Relaxed structures: In2Al5Sb7

In In2Al5Sb7, one Al atom in 10 (site 3 of 3) was replaced by Si, Cd or Sn. All runs used one cell of 28 atoms, in which the atoms and the lattice relaxed.

In2Al5Sb7 (I-4m2), relaxed in optB88-vdW (CP2K):
{"group": "I-4m2", "cell": {"a": 4.489, "c": 44.597}, "sites": [["Al", "2a", 0, 0, 0], ["Al", "4e", 0, 0, 0.2845], ["Al", "4e", 0, 0, 0.4311], ["In", "4e", 0, 0, 0.1422], ["Sb", "2d", 0, 0.5, 0.75], ["Sb", "4f", 0, 0.5, 0.0344], ["Sb", "4f", 0, 0.5, 0.1815], ["Sb", "4f", 0, 0.5, 0.6029]]}

Si substituting for Al (site 3 of 3) in In2Al5Sb7 (I-4m2), 1 in 10, relaxed in r2SCAN (our DFT code):
28
Lattice="-4.453 4.4515 0 4.4536 4.452 0 2.2268 2.226 -21.8803" pbc="T T T"
Sb 0 6.678 -20.367
Sb 4.454 6.678 -20.367
Al 2.227 2.226 -18.848
Al 2.227 6.678 -18.849
Sb 2.22 4.452 -17.35
Sb 2.234 8.904 -17.35
In 0 4.452 -15.623
In 4.454 4.452 -15.649
Sb 0.001 6.692 -13.913
Sb 4.453 6.663 -13.913
Al 2.227 2.226 -12.426
Al 2.227 6.678 -12.426
Sb -2.227 4.452 -10.909
Sb 2.227 4.452 -10.909
Si 0 4.452 -9.444
Al 4.454 4.452 -9.427
Sb 0 2.244 -7.978
Sb 0.001 6.66 -7.978
In 2.227 2.226 -6.254
In 2.227 6.678 -6.254
Sb -2.235 4.451 -4.54
Sb 2.235 4.452 -4.54
Al 0 4.452 -3.044
Al 4.454 4.452 -3.032
Sb 0 2.229 -1.523
Sb 0.001 6.675 -1.523
Al -2.227 2.226 -0.004
Al 2.227 2.226 -0.004

Si substituting for Al (site 3 of 3) in In2Al5Sb7 (I-4m2), 1 in 10, relaxed in PBEsol (our DFT code):
28
Lattice="-4.4416 4.4377 0 4.4414 4.4375 0 2.2207 2.2187 -21.7483" pbc="T T T"
Sb -0.001 6.657 -20.242
Sb 4.442 6.655 -20.242
Al 2.221 2.219 -18.732
Al 2.221 6.656 -18.733
Sb 2.21 4.438 -17.239
Sb 2.231 8.875 -17.239
In 4.441 4.437 -15.559
In 0 4.438 -15.52
Sb 4.441 6.637 -13.829
Sb 0.001 6.676 -13.829
Al 2.221 2.219 -12.35
Al 2.221 6.656 -12.348
Sb -2.211 4.438 -10.838
Sb 2.211 4.437 -10.838
Si 0 4.438 -9.384
Al 4.441 4.437 -9.373
Sb -0.001 2.242 -7.932
Sb 0 6.633 -7.932
In 2.221 2.219 -6.22
In 2.221 6.656 -6.22
Sb -2.233 4.437 -4.52
Sb 2.232 4.438 -4.52
Al 0 4.438 -3.034
Al 4.441 4.437 -3.013
Sb -0.001 2.224 -1.516
Sb 0 6.651 -1.516
Al -2.221 2.219 -0.004
Al 2.221 2.219 -0.006

Si substituting for Al (site 3 of 3) in In2Al5Sb7 (I-4m2), 1 in 10, relaxed in optB88-vdW (CP2K):
28
Lattice="-4.5034 4.5025 0 4.5032 4.5023 0 2.2516 2.2512 -22.2903" pbc="T T T"
Sb 0 6.753 -20.754
Sb 4.503 6.754 -20.754
Al 2.252 2.251 -19.22
Al 2.251 6.754 -19.219
Sb 2.249 4.502 -17.702
Sb 2.254 9.005 -17.702
In 4.503 4.502 -15.956
In 0 4.502 -15.947
Sb 4.503 6.748 -14.189
Sb 0 6.76 -14.189
Al 2.252 2.251 -12.682
Al 2.251 6.754 -12.68
Sb 2.256 4.502 -11.139
Sb 2.247 9.005 -11.139
Si 0 4.502 -9.62
Al 4.503 4.502 -9.608
Sb -0.001 2.258 -8.113
Sb 0.001 6.746 -8.113
In 2.252 2.251 -6.342
In 2.251 6.754 -6.34
Sb -2.256 4.503 -4.586
Sb 2.256 4.502 -4.586
Al 0 4.502 -3.069
Al 4.503 4.502 -3.063
Sb 0 2.252 -1.534
Sb 0 6.753 -1.534
Al -2.252 2.251 0.002
Al 2.252 2.251 0.002

Cd substituting for Al (site 3 of 3) in In2Al5Sb7 (I-4m2), 1 in 10, relaxed in r2SCAN (our DFT code):
28
Lattice="-4.4405 4.4396 0 4.4417 4.4408 0 2.2208 2.2204 -22.2165" pbc="T T T"
Al 0.001 4.44 -22.203
Al 4.442 4.441 -22.196
Sb 0.003 6.656 -20.678
Sb 4.44 6.665 -20.678
Al 2.221 2.22 -19.157
Al 2.221 6.661 -19.152
Sb 2.241 4.439 -17.653
Sb 2.202 8.882 -17.653
In 0.001 4.44 -15.962
In 4.442 4.441 -15.889
Sb 0.001 6.627 -14.21
Sb 4.442 6.694 -14.21
Al 2.221 2.22 -12.688
Al 2.221 6.661 -12.688
Sb 2.296 4.441 -11.19
Sb 2.147 8.881 -11.19
Cd 0.001 4.44 -9.596
Al 4.442 4.441 -9.577
Sb 0.001 2.153 -7.99
Sb 0 6.727 -7.99
In 2.221 2.22 -6.282
In 2.221 6.661 -6.284
Sb -2.202 4.439 -4.533
Sb 2.203 4.441 -4.533
Al 0.001 4.44 -3.013
Al 4.442 4.441 -3.048
Sb 0.002 2.212 -1.502
Sb -0.001 6.669 -1.502

Cd substituting for Al (site 3 of 3) in In2Al5Sb7 (I-4m2), 1 in 10, relaxed in PBEsol (our DFT code):
28
Lattice="-4.4208 4.4202 0 4.422 4.4213 0 2.211 2.2107 -22.112" pbc="T T T"
Al 0.001 4.421 -22.102
Al 4.422 4.421 -22.091
Sb 0.004 6.626 -20.58
Sb 4.419 6.637 -20.58
Al 2.211 2.211 -19.064
Al 2.212 6.631 -19.059
Sb 2.233 4.42 -17.562
Sb 2.19 8.843 -17.562
In 0.001 4.421 -15.886
In 4.422 4.421 -15.808
Sb 0.001 6.596 -14.141
Sb 4.422 6.666 -14.141
Al 2.211 2.211 -12.624
Al 2.212 6.631 -12.624
Sb 2.279 4.421 -11.127
Sb 2.144 8.842 -11.127
Cd 0.001 4.421 -9.554
Al 4.422 4.421 -9.526
Sb 0.001 2.158 -7.959
Sb 0 6.684 -7.959
In 2.211 2.211 -6.258
In 2.212 6.631 -6.26
Sb -2.192 4.419 -4.522
Sb 2.193 4.422 -4.522
Al 0.001 4.421 -3.003
Al 4.422 4.421 -3.041
Sb 0.003 2.201 -1.499
Sb -0.002 6.641 -1.499

Cd substituting for Al (site 3 of 3) in In2Al5Sb7 (I-4m2), 1 in 10, relaxed in optB88-vdW (CP2K):
28
Lattice="-4.4942 4.4934 0 4.4951 4.4944 0 2.2476 2.2472 -22.5181" pbc="T T T"
Al 0 4.494 -22.504
Al 4.495 4.494 -22.495
Sb 0.003 6.736 -20.965
Sb 4.493 6.746 -20.965
Al 2.248 2.247 -19.43
Al 2.248 6.741 -19.425
Sb 2.27 4.493 -17.912
Sb 2.226 8.989 -17.912
In 0 4.494 -16.191
In 4.495 4.494 -16.106
Sb 0.001 6.703 -14.398
Sb 4.495 6.78 -14.398
Al 2.248 2.247 -12.863
Al 2.248 6.741 -12.862
Sb 2.328 4.494 -11.347
Sb 2.169 8.988 -11.347
Cd 0 4.494 -9.727
Al 4.495 4.494 -9.715
Sb 0.001 2.171 -8.104
Sb 0 6.816 -8.104
In 2.248 2.247 -6.358
In 2.248 6.741 -6.36
Sb -2.226 4.493 -4.572
Sb 2.227 4.495 -4.572
Al 4.495 4.494 -3.076
Al 0 4.494 -3.037
Sb 0.002 2.238 -1.514
Sb -0.001 6.749 -1.514

Sn substituting for Al (site 3 of 3) in In2Al5Sb7 (I-4m2), 1 in 10, relaxed in r2SCAN (our DFT code):
28
Lattice="-4.4664 4.469 0 4.4661 4.4686 0 2.233 2.2343 -22.1676" pbc="T T T"
Al 0 4.469 -22.151
Al 4.466 4.469 -22.141
Sb 0.003 6.698 -20.635
Sb 4.462 6.708 -20.635
Al 2.233 2.234 -19.124
Al 2.233 6.703 -19.117
Sb 2.254 4.467 -17.629
Sb 2.212 8.939 -17.629
In 0 4.469 -15.959
In 4.466 4.469 -15.88
Sb 0 6.668 -14.202
Sb 4.466 6.738 -14.202
Al 2.233 2.234 -12.714
Al 2.233 6.703 -12.713
Sb 2.384 4.469 -11.22
Sb 2.082 8.938 -11.22
Sn 0 4.469 -9.561
Al 4.466 4.469 -9.553
Sb 0.001 2.092 -7.915
Sb -0.001 6.845 -7.915
In 2.233 2.234 -6.207
In 2.233 6.703 -6.21
Sb -2.209 4.468 -4.499
Sb 2.209 4.47 -4.499
Al 0 4.469 -2.976
Al 4.466 4.469 -3.025
Sb 0.002 2.223 -1.492
Sb -0.003 6.715 -1.492

Sn substituting for Al (site 3 of 3) in In2Al5Sb7 (I-4m2), 1 in 10, relaxed in PBEsol (our DFT code):
28
Lattice="-4.4529 4.4542 0 4.4514 4.4526 0 2.2257 2.2263 -22.0519" pbc="T T T"
Al -0.001 4.453 -22.037
Al 4.451 4.453 -22.025
Sb 0.004 6.674 -20.526
Sb 4.446 6.686 -20.526
Al 2.226 2.226 -19.025
Al 2.225 6.68 -19.015
Sb 2.246 4.45 -17.532
Sb 2.204 8.909 -17.532
In -0.001 4.453 -15.874
In 4.451 4.453 -15.799
Sb 0.001 6.648 -14.129
Sb 4.449 6.711 -14.129
Al 2.226 2.226 -12.65
Al 2.225 6.68 -12.646
Sb 2.36 4.452 -11.155
Sb 2.09 8.908 -11.155
Sn -0.001 4.453 -9.502
Al 4.451 4.453 -9.51
Sb 0 2.087 -7.877
Sb -0.001 6.82 -7.877
In 2.226 2.226 -6.175
In 2.225 6.68 -6.179
Sb -2.204 4.451 -4.48
Sb 2.202 4.455 -4.48
Al -0.001 4.453 -2.961
Al 4.451 4.453 -3.012
Sb 0.003 2.214 -1.486
Sb -0.004 6.693 -1.486

Sn substituting for Al (site 3 of 3) in In2Al5Sb7 (I-4m2), 1 in 10, relaxed in optB88-vdW (CP2K):
28
Lattice="-4.5292 4.5265 0 4.5299 4.5272 0 2.265 2.2636 -22.4848" pbc="T T T"
Al 0 4.527 -22.465
Al 4.53 4.527 -22.456
Sb 0.004 6.785 -20.933
Sb 4.526 6.796 -20.933
Al 2.265 2.264 -19.411
Al 2.265 6.79 -19.403
Sb 2.285 4.525 -17.898
Sb 2.245 9.056 -17.898
In 0 4.527 -16.195
In 4.53 4.527 -16.118
Sb 0.002 6.755 -14.401
Sb 4.528 6.826 -14.401
Al 2.265 2.264 -12.904
Al 2.265 6.79 -12.9
Sb 2.407 4.526 -11.381
Sb 2.123 9.055 -11.381
Sn 0 4.527 -9.696
Al 4.53 4.527 -9.709
Sb -0.001 2.113 -8.04
Sb 0.002 6.941 -8.04
In 2.265 2.264 -6.286
In 2.265 6.79 -6.287
Sb -2.241 4.525 -4.539
Sb 2.241 4.528 -4.539
Al 0 4.527 -3.004
Al 4.53 4.527 -3.049
Sb 0.002 2.253 -1.503
Sb -0.001 6.8 -1.503
